Monoclinic NbWSi4 from first principles

The starting structure is that of WSi2 (I4/mmm), with 1/2 of the W replaced by Nb in one ordered arrangement.

Method
We optimised the atoms and lattice with plane-wave PBE in VASP, keeping the symmetry. For comparison we relaxed it with the machine-learned potential PET-OMAD-S.

Computing times, on virtual CPUs of a shared server
Method | k-points | One run
PBE (VASP) | 13×13×7 | 3.7 min on 2 CPUs
PET-OMAD-S | n/a | under 1 s on 1 CPU
One run is the wall time to compute the 6-atom cell from scratch, at fixed geometry with those k-points, plus any analysis of its bands, orbitals and charges, which differs between methods.

The density of states is a broadened average over interpolated bands, and can be 20% or more from the value at the Fermi level itself. The k-mesh alone can make changes of about 3% in the density of states, so its trend here is hardly resolved.

Structure
data_NbWSi4
_symmetry_space_group_name_H-M 'C2/m'
_symmetry_Int_Tables_number 12
_cell_length_a 8.67
_cell_length_b 3.255
_cell_length_c 6.517
_cell_angle_alpha 90
_cell_angle_beta 111.98
_cell_angle_gamma 90
loop_
_atom_site_label
_atom_site_fract_x
_atom_site_fract_y
_atom_site_fract_z
Si1 0.3337 0 0.171
Si2 0.3335 0 0.6638
Nb1 0 0 0
W1 0 0 0.5

Stability
At 0 K, PET-OMAD-S finds no imaginary vibration in a supercell of 48 atoms.

Properties
Formation energy (eV/atom): PBE gives −0.409, PET-OMAD-S gives −0.510
Volume per atom (Å³): PBE gives 14.21, PET-OMAD-S gives 13.89
Bulk modulus (GPa): PET-OMAD-S gives 185
Density of states at E_F (states/eV per atom): PBE gives 0.26

It has no band gap in PBE, and the states at the Fermi level are mainly Nb d and W d.